Relaxed structures: Cd6ZnS7

One point defect at a time was put into Cd6ZnS7: S vacancy (site 1 of 4); S vacancy (site 3 of 4); Zn-on-Cd antisite (site 1 of 3). The perfect cell has 28 atoms. Its lattice was held, and the atoms relaxed.

Cd6ZnS7 (I-4m2), relaxed in HSE06 (our DFT code):
{"group": "I-4m2", "cell": {"a": 4.106, "c": 40.925}, "sites": [["Cd", "4e", 0, 0, 0.1401], ["Cd", "4e", 0, 0, 0.2866], ["Cd", "4e", 0, 0, 0.4332], ["S", "2c", 0, 0.5, 0.25], ["S", "4f", 0, 0.5, 0.1034], ["S", "4f", 0, 0.5, 0.5301], ["S", "4f", 0, 0.5, 0.6767], ["Zn", "2a", 0, 0, 0]]}

Cd6ZnS7 (I-4m2), relaxed in PBEsol (our DFT code):
{"group": "I-4m2", "cell": {"a": 4.06, "c": 40.514}, "sites": [["Cd", "4e", 0, 0, 0.14], ["Cd", "4e", 0, 0, 0.2867], ["Cd", "4e", 0, 0, 0.4334], ["S", "2c", 0, 0.5, 0.25], ["S", "4f", 0, 0.5, 0.1033], ["S", "4f", 0, 0.5, 0.5298], ["S", "4f", 0, 0.5, 0.6766], ["Zn", "2a", 0, 0, 0]]}

Cd6ZnS7 (I-4m2), relaxed in r2SCAN (our DFT code):
{"group": "I-4m2", "cell": {"a": 4.093, "c": 40.916}, "sites": [["Cd", "4e", 0, 0, 0.1399], ["Cd", "4e", 0, 0, 0.2867], ["Cd", "4e", 0, 0, 0.4336], ["S", "2c", 0, 0.5, 0.25], ["S", "4f", 0, 0.5, 0.1032], ["S", "4f", 0, 0.5, 0.5297], ["S", "4f", 0, 0.5, 0.6766], ["Zn", "2a", 0, 0, 0]]}

Cd6ZnS7 (I-4m2), relaxed in r2SCAN+D3(BJ)-ATM (our DFT code):
{"group": "I-4m2", "cell": {"a": 4.077, "c": 40.773}, "sites": [["Cd", "4e", 0, 0, 0.1398], ["Cd", "4e", 0, 0, 0.2867], ["Cd", "4e", 0, 0, 0.4336], ["S", "2c", 0, 0.5, 0.25], ["S", "4f", 0, 0.5, 0.1031], ["S", "4f", 0, 0.5, 0.5296], ["S", "4f", 0, 0.5, 0.6766], ["Zn", "2a", 0, 0, 0]]}

Cd6ZnS7 (I-4m2), relaxed in optB88-vdW (CP2K):
{"group": "I-4m2", "cell": {"a": 4.15, "c": 41.447}, "sites": [["Cd", "4e", 0, 0, 0.1398], ["Cd", "4e", 0, 0, 0.2867], ["Cd", "4e", 0, 0, 0.4337], ["S", "2c", 0, 0.5, 0.25], ["S", "4f", 0, 0.5, 0.103], ["S", "4f", 0, 0.5, 0.5294], ["S", "4f", 0, 0.5, 0.6765], ["Zn", "2a", 0, 0, 0]]}

A neutral S vacancy (site 1 of 4) in Cd6ZnS7 (I-4m2), 28-atom cell, relaxed in HSE06 (our DFT code):
27
Lattice="4.1056 4.1056 0 4.1056 -4.1056 0 2.0528 2.0528 -20.4623" pbc="T T T"
S 6.156 4.265 -19.37
S 6.156 0.146 -19.308
Cd 4.079 0.093 -17.813
Cd 8.233 0.095 -17.811
S 4.104 2.136 -16.267
S 8.208 2.138 -16.265
Cd 6.158 -2.031 -14.742
Cd 6.154 2.065 -14.74
S 6.163 0.008 -13.192
S 6.148 4.114 -13.198
Cd 4.1 -0.071 -11.686
Cd 4.105 4.055 -11.655
S 4.103 1.968 -10.137
S 8.208 1.999 -10.113
Cd 2.069 1.927 -8.599
Cd 6.137 1.926 -8.599
S 1.895 -0.134 -7.043
S 6.31 -0.134 -7.042
Cd 4.102 -0.541 -6.008
Cd 4.103 3.623 -5.093
S 4.104 -2.12 -4.13
Cd 2.364 2.253 -2.961
Cd 5.846 2.253 -2.958
S 2.074 0.197 -1.415
S 6.132 0.196 -1.415
Zn 4.103 -3.892 -0.173
Zn 4.103 0.115 -0.142

A neutral S vacancy (site 1 of 4) in Cd6ZnS7 (I-4m2), 28-atom cell, relaxed in PBEsol (our DFT code):
27
Lattice="4.0597 4.0597 0 4.0597 -4.0597 0 2.0298 2.0298 -20.257" pbc="T T T"
S 6.086 4.217 -19.213
S 6.088 0.141 -19.138
Cd 4.029 0.091 -17.655
Cd 8.145 0.093 -17.652
S 4.058 2.113 -16.117
S 8.116 2.116 -16.114
Cd 6.089 -2.007 -14.599
Cd 6.085 2.041 -14.597
S 6.096 0.009 -13.055
S 6.078 4.07 -13.064
Cd 4.054 -0.066 -11.561
Cd 4.06 4.01 -11.523
S 4.057 1.947 -10.013
S 8.117 1.983 -9.994
Cd 2.042 1.916 -8.484
Cd 6.072 1.914 -8.485
S 1.854 -0.123 -6.936
S 6.259 -0.123 -6.935
Cd 4.056 -0.541 -5.93
Cd 4.057 3.575 -5.013
S 4.058 -2.107 -4.059
Cd 2.382 2.222 -2.955
Cd 5.733 2.222 -2.956
S 2.052 0.191 -1.419
S 6.063 0.191 -1.418
Zn 4.058 -3.848 -0.199
Zn 4.057 0.104 -0.163

A neutral S vacancy (site 1 of 4) in Cd6ZnS7 (I-4m2), 28-atom cell, relaxed in r2SCAN (our DFT code):
27
Lattice="4.0932 4.0932 0 4.0932 -4.0932 0 2.0466 2.0466 -20.4581" pbc="T T T"
S 6.137 4.251 -19.404
S 6.138 0.143 -19.332
Cd 4.063 0.092 -17.835
Cd 8.212 0.095 -17.832
S 4.092 2.131 -16.28
S 8.183 2.133 -16.277
Cd 6.139 -2.023 -14.748
Cd 6.135 2.06 -14.746
S 6.146 0.011 -13.188
S 6.128 4.105 -13.196
Cd 4.088 -0.066 -11.679
Cd 4.094 4.047 -11.643
S 4.091 1.967 -10.118
S 8.184 2.002 -10.094
Cd 2.062 1.932 -8.573
Cd 6.119 1.931 -8.573
S 1.877 -0.122 -7.009
S 6.303 -0.122 -7.008
Cd 4.09 -0.547 -5.987
Cd 4.09 3.596 -5.059
S 4.091 -2.121 -4.102
Cd 2.395 2.235 -2.973
Cd 5.787 2.235 -2.973
S 2.068 0.187 -1.419
S 6.113 0.188 -1.419
Zn 4.091 -3.879 -0.194
Zn 4.091 0.105 -0.161

A neutral S vacancy (site 1 of 4) in Cd6ZnS7 (I-4m2), 28-atom cell, relaxed in r2SCAN+D3(BJ)-ATM (our DFT code):
27
Lattice="4.0766 4.0766 0 4.0766 -4.0766 0 2.0383 2.0383 -20.3866" pbc="T T T"
S 6.113 0.132 -19.27
S 6.112 4.224 -19.349
Cd 4.044 0.086 -17.78
Cd 8.181 0.088 -17.777
S 4.075 2.118 -16.227
S 8.149 2.121 -16.225
Cd 6.114 -2.013 -14.698
Cd 6.111 2.051 -14.696
S 6.122 0.013 -13.14
S 6.103 4.091 -13.149
Cd 4.071 -0.057 -11.634
Cd 4.077 4.036 -11.596
S 4.074 1.967 -10.072
S 8.151 2.003 -10.053
Cd 2.051 1.942 -8.531
Cd 6.098 1.94 -8.532
S 1.868 -0.104 -6.971
S 6.28 -0.103 -6.969
Cd 4.073 -0.515 -5.936
Cd 4.074 3.581 -5.045
S 4.074 -2.115 -4.079
Cd 2.403 2.207 -2.976
Cd 5.745 2.207 -2.976
S 2.06 0.171 -1.426
S 6.088 0.171 -1.426
Zn 4.074 -3.872 -0.205
Zn 4.074 0.089 -0.171

A neutral S vacancy (site 1 of 4) in Cd6ZnS7 (I-4m2), 28-atom cell, relaxed in optB88-vdW (CP2K):
27
Lattice="4.1497 4.1497 0 4.1497 -4.1497 0 2.0749 2.0749 -20.7237" pbc="T T T"
S 6.212 4.302 -19.675
S 6.213 0.127 -19.585
Cd 4.102 0.09 -18.072
Cd 8.326 0.092 -18.069
S 4.155 2.156 -16.499
S 8.301 2.159 -16.496
Cd 6.232 -2.043 -14.944
Cd 6.229 2.092 -14.941
S 6.246 0.016 -13.363
S 6.225 4.167 -13.373
Cd 4.158 -0.057 -11.834
Cd 4.166 4.108 -11.792
S 4.157 2 -10.248
S 8.306 2.037 -10.229
Cd 2.095 1.979 -8.683
Cd 6.216 1.977 -8.681
S 1.904 -0.109 -7.093
S 6.402 -0.11 -7.092
Cd 4.152 -0.514 -6.038
Cd 4.151 3.621 -5.118
S 4.147 -2.162 -4.157
Cd 5.88 2.25 -3.006
Cd 2.421 2.252 -3.012
S 2.078 0.178 -1.432
S 6.17 0.171 -1.43
Zn 4.116 -3.929 -0.223
Zn 4.111 0.083 -0.138

A neutral S vacancy (site 3 of 4) in Cd6ZnS7 (I-4m2), 28-atom cell, relaxed in HSE06 (our DFT code):
27
Lattice="4.1056 4.1056 0 4.1056 -4.1056 0 2.0528 2.0528 -20.4623" pbc="T T T"
Zn 6.145 -2.018 -20.456
Zn 6.141 2.078 -20.455
S 6.149 0.018 -19.172
S 6.136 4.125 -19.178
Cd 4.088 -0.052 -17.663
Cd 4.092 4.074 -17.634
S 4.09 1.987 -16.115
S 8.196 2.016 -16.09
Cd 2.057 1.943 -14.577
Cd 6.124 1.942 -14.577
S 6.296 -0.118 -13.02
S 5.989 3.988 -13.02
Cd 4.089 -0.53 -11.985
Cd 4.09 3.646 -11.073
S 8.197 2.002 -10.102
Cd 2.359 2.273 -8.937
Cd 5.827 2.272 -8.935
S 2.068 0.214 -7.396
S 6.113 0.213 -7.395
Cd 8.196 0.2 -5.901
Cd 4.09 0.1 -5.843
S 4.089 2.206 -4.359
S 4.091 -1.927 -4.291
Cd 6.168 -1.983 -2.8
Cd 6.117 2.121 -2.803
S 2.039 0.06 -1.254
S 6.142 0.063 -1.251

A neutral S vacancy (site 3 of 4) in Cd6ZnS7 (I-4m2), 28-atom cell, relaxed in PBEsol (our DFT code):
27
Lattice="4.0597 4.0597 0 4.0597 -4.0597 0 2.0298 2.0298 -20.257" pbc="T T T"
Zn 6.076 -1.995 -20.251
Zn 6.073 2.054 -20.249
S 6.082 0.02 -18.985
S 6.066 4.08 -18.993
Cd 4.041 -0.048 -17.484
Cd 4.048 4.028 -17.45
S 4.044 1.966 -15.938
S 8.104 2 -15.919
Cd 2.03 1.932 -14.409
Cd 6.059 1.931 -14.41
S 6.246 -0.106 -12.86
S 5.902 3.953 -12.861
Cd 4.044 -0.529 -11.853
Cd 4.044 3.6 -10.94
S 8.105 1.97 -9.978
Cd 2.377 2.243 -8.879
Cd 5.713 2.243 -8.878
S 2.048 0.21 -7.348
S 6.042 0.21 -7.348
Cd 8.105 0.202 -5.866
Cd 4.045 0.083 -5.801
S 4.046 -1.911 -4.252
S 4.044 2.18 -4.338
Cd 6.107 -1.964 -2.776
Cd 6.042 2.094 -2.78
S 2.016 0.058 -1.236
S 6.073 0.061 -1.234

A neutral S vacancy (site 3 of 4) in Cd6ZnS7 (I-4m2), 28-atom cell, relaxed in r2SCAN (our DFT code):
27
Lattice="4.0932 4.0932 0 4.0932 -4.0932 0 2.0466 2.0466 -20.4581" pbc="T T T"
Zn 6.126 -2.008 -20.452
Zn 6.123 2.074 -20.451
S 6.132 0.023 -19.181
S 6.117 4.117 -19.188
Cd 4.075 -0.046 -17.667
Cd 4.081 4.067 -17.633
S 4.078 1.987 -16.108
S 8.171 2.02 -16.083
Cd 2.05 1.949 -14.562
Cd 6.106 1.948 -14.562
S 6.29 -0.104 -12.997
S 5.958 3.989 -12.998
Cd 4.077 -0.534 -11.975
Cd 4.078 3.621 -11.05
S 8.172 1.991 -10.086
Cd 2.389 2.256 -8.96
Cd 5.768 2.256 -8.96
S 2.064 0.207 -7.411
S 6.093 0.207 -7.411
Cd 4.078 0.084 -5.851
Cd 8.172 0.201 -5.914
S 4.077 2.196 -4.368
S 4.079 -1.928 -4.285
Cd 6.156 -1.981 -2.794
Cd 6.093 2.11 -2.798
S 2.033 0.057 -1.239
S 6.123 0.061 -1.237

A neutral S vacancy (site 3 of 4) in Cd6ZnS7 (I-4m2), 28-atom cell, relaxed in r2SCAN+D3(BJ)-ATM (our DFT code):
27
Lattice="4.0766 4.0766 0 4.0766 -4.0766 0 2.0383 2.0383 -20.3866" pbc="T T T"
Zn 6.101 -1.999 -20.381
Zn 6.098 2.065 -20.379
S 6.108 0.025 -19.112
S 6.091 4.102 -19.121
Cd 4.058 -0.039 -17.603
Cd 4.065 4.055 -17.567
S 4.061 1.985 -16.043
S 8.138 2.02 -16.022
Cd 2.038 1.958 -14.502
Cd 6.084 1.956 -14.502
S 6.266 -0.087 -12.939
S 5.933 3.989 -12.94
Cd 4.061 -0.505 -11.904
Cd 4.061 3.604 -11.017
S 8.138 1.978 -10.043
Cd 2.398 2.227 -8.943
Cd 5.725 2.228 -8.943
S 2.056 0.189 -7.398
S 6.067 0.189 -7.398
Cd 8.138 0.196 -5.904
Cd 4.061 0.07 -5.839
S 4.06 2.18 -4.365
S 4.062 -1.929 -4.272
Cd 6.135 -1.977 -2.789
Cd 6.065 2.098 -2.793
S 2.025 0.055 -1.236
S 6.098 0.058 -1.234

A neutral S vacancy (site 3 of 4) in Cd6ZnS7 (I-4m2), 28-atom cell, relaxed in optB88-vdW (CP2K):
27
Lattice="4.1497 4.1497 0 4.1497 -4.1497 0 2.0749 2.0749 -20.7237" pbc="T T T"
Zn 6.215 -2.056 -20.721
Zn 6.212 2.083 -20.704
S 6.222 0.006 -19.438
S 6.203 4.161 -19.447
Cd 4.135 -0.047 -17.904
Cd 4.142 4.119 -17.862
S 4.136 2.011 -16.32
S 8.284 2.049 -16.302
Cd 2.074 2 -14.757
Cd 6.196 2 -14.755
S 6.379 -0.088 -13.168
S 6.029 4.063 -13.169
Cd 4.129 -0.487 -12.114
Cd 4.126 3.656 -11.193
S 8.279 2.019 -10.229
Cd 2.4 2.287 -9.077
Cd 5.851 2.284 -9.081
S 2.091 0.204 -7.509
S 6.18 0.208 -7.508
Cd 8.288 0.209 -5.983
Cd 4.137 0.078 -5.928
S 4.133 2.221 -4.428
S 4.135 -1.956 -4.333
Cd 6.245 -2.014 -2.824
Cd 6.172 2.132 -2.828
S 2.066 0.049 -1.247
S 6.209 0.053 -1.243

A neutral Zn-on-Cd antisite (site 1 of 3) in Cd6ZnS7 (I-4m2), 28-atom cell, relaxed in HSE06 (our DFT code):
28
Lattice="4.1056 4.1056 0 4.1056 -4.1056 0 2.0528 2.0528 -20.4623" pbc="T T T"
S 6.139 0 -19.31
S 6.178 4.106 -19.31
Cd 4.106 0 -17.767
Cd 4.106 4.106 -17.809
S 8.212 2.043 -16.269
S 4.105 2.063 -16.269
Cd 6.158 2.053 -14.75
Cd 2.053 2.053 -14.748
S 6.157 0.001 -13.23
S 6.16 4.105 -13.23
Cd 4.106 0 -11.708
Cd 4.106 4.106 -11.712
S 4.113 -2.054 -10.19
S 4.098 2.054 -10.19
Cd 2.053 2.053 -8.655
Cd 6.158 2.053 -8.686
S 2.053 -0.014 -7.151
S 6.158 0.014 -7.151
Cd 4.106 0 -5.631
Cd 4.106 4.106 -5.632
S 4.215 -2.053 -4.113
S 3.996 2.053 -4.113
Zn 2.053 2.053 -2.731
Cd 6.158 2.053 -2.739
S 6.158 -0.101 -1.355
S 2.053 0.101 -1.355
Zn 4.106 0 -0.102
Zn 4.106 4.106 -0.102

A neutral Zn-on-Cd antisite (site 1 of 3) in Cd6ZnS7 (I-4m2), 28-atom cell, relaxed in PBEsol (our DFT code):
28
Lattice="4.0597 4.0597 0 4.0597 -4.0597 0 2.0298 2.0298 -20.257" pbc="T T T"
S 6.068 0 -19.132
S 6.111 4.06 -19.132
Cd 4.06 0 -17.596
Cd 4.06 4.06 -17.646
S 4.059 2.042 -16.114
S 8.12 2.017 -16.114
Cd 2.03 2.03 -14.606
Cd 6.09 2.03 -14.609
S 6.088 0.001 -13.1
S 6.091 4.058 -13.1
Cd 4.06 0 -11.591
Cd 4.06 4.06 -11.595
S 4.069 -2.031 -10.086
S 4.05 2.031 -10.086
Cd 2.03 2.03 -8.561
Cd 6.09 2.03 -8.597
S 2.03 -0.016 -7.072
S 6.089 0.016 -7.072
Cd 4.06 0 -5.565
Cd 4.06 4.06 -5.565
S 4.176 -2.03 -4.058
S 3.944 2.03 -4.058
Zn 2.03 2.03 -2.693
Cd 6.09 2.03 -2.707
S 6.09 -0.104 -1.336
S 2.03 0.104 -1.336
Zn 4.06 0 -0.106
Zn 4.06 4.06 -0.105

A neutral Zn-on-Cd antisite (site 1 of 3) in Cd6ZnS7 (I-4m2), 28-atom cell, relaxed in r2SCAN (our DFT code):
28
Lattice="4.0932 4.0932 0 4.0932 -4.0932 0 2.0466 2.0466 -20.4581" pbc="T T T"
S 6.116 0 -19.332
S 6.164 4.093 -19.332
Cd 4.093 0 -17.779
Cd 4.093 4.093 -17.832
S 8.187 2.033 -16.281
S 4.093 2.06 -16.281
Cd 2.047 2.047 -14.756
Cd 6.14 2.047 -14.759
S 6.138 0.001 -13.233
S 6.142 4.092 -13.233
Cd 4.093 0 -11.707
Cd 4.093 4.093 -11.711
S 4.103 -2.048 -10.184
S 4.084 2.048 -10.184
Cd 6.14 2.047 -8.679
Cd 2.047 2.047 -8.642
S 2.047 -0.016 -7.136
S 6.14 0.016 -7.136
Cd 4.093 0 -5.611
Cd 4.093 4.093 -5.612
S 4.214 -2.047 -4.089
S 3.973 2.047 -4.089
Zn 2.047 2.047 -2.713
Cd 6.14 2.047 -2.726
S 6.14 -0.108 -1.347
S 2.047 0.108 -1.347
Zn 4.093 0 -0.111
Zn 4.093 4.093 -0.111

A neutral Zn-on-Cd antisite (site 1 of 3) in Cd6ZnS7 (I-4m2), 28-atom cell, relaxed in r2SCAN+D3(BJ)-ATM (our DFT code):
28
Lattice="4.0766 4.0766 0 4.0766 -4.0766 0 2.0383 2.0383 -20.3866" pbc="T T T"
S 6.09 0 -19.267
S 6.14 4.076 -19.267
Cd 4.077 4.077 -17.774
Cd 4.077 0 -17.717
S 8.154 2.024 -16.226
S 4.076 2.053 -16.226
Cd 2.038 2.038 -14.705
Cd 6.115 2.038 -14.709
S 6.113 0.002 -13.188
S 6.117 4.075 -13.188
Cd 4.077 0 -11.665
Cd 4.077 4.077 -11.671
S 4.087 -2.04 -10.148
S 4.066 2.04 -10.148
Cd 2.038 2.038 -8.609
Cd 6.115 2.038 -8.649
S 2.038 -0.017 -7.11
S 6.115 0.017 -7.11
Cd 4.077 0 -5.59
Cd 4.077 4.077 -5.59
S 4.197 -2.038 -4.072
S 3.956 2.038 -4.072
Zn 2.038 2.038 -2.702
Cd 6.115 2.038 -2.716
S 6.115 -0.108 -1.341
S 2.038 0.108 -1.341
Zn 4.077 0 -0.112
Zn 4.077 4.077 -0.112

A neutral Zn-on-Cd antisite (site 1 of 3) in Cd6ZnS7 (I-4m2), 28-atom cell, relaxed in optB88-vdW (CP2K):
28
Lattice="4.1497 4.1497 0 4.1497 -4.1497 0 2.0749 2.0749 -20.7237" pbc="T T T"
S 6.2 0 -19.604
S 6.249 4.149 -19.604
Cd 4.15 4.15 -18.078
Cd 4.15 0 -18.021
S 4.149 2.089 -16.501
S 8.3 2.06 -16.501
Cd 2.075 2.075 -14.951
Cd 6.225 2.075 -14.955
S 6.222 0.002 -13.404
S 6.227 4.148 -13.404
Cd 4.15 0 -11.854
Cd 4.15 4.15 -11.859
S 4.162 -2.076 -10.309
S 4.137 2.076 -10.309
Cd 6.225 2.075 -8.788
Cd 2.075 2.075 -8.738
S 2.075 -0.02 -7.217
S 6.224 0.02 -7.217
Cd 4.15 0 -5.672
Cd 4.15 4.15 -5.672
S 4.284 -2.075 -4.129
S 4.015 2.075 -4.129
Cd 6.225 2.075 -2.777
Zn 2.075 2.075 -2.719
S 6.225 -0.107 -1.365
S 2.075 0.107 -1.365
Zn 4.15 0 -0.132
Zn 4.15 4.15 -0.131
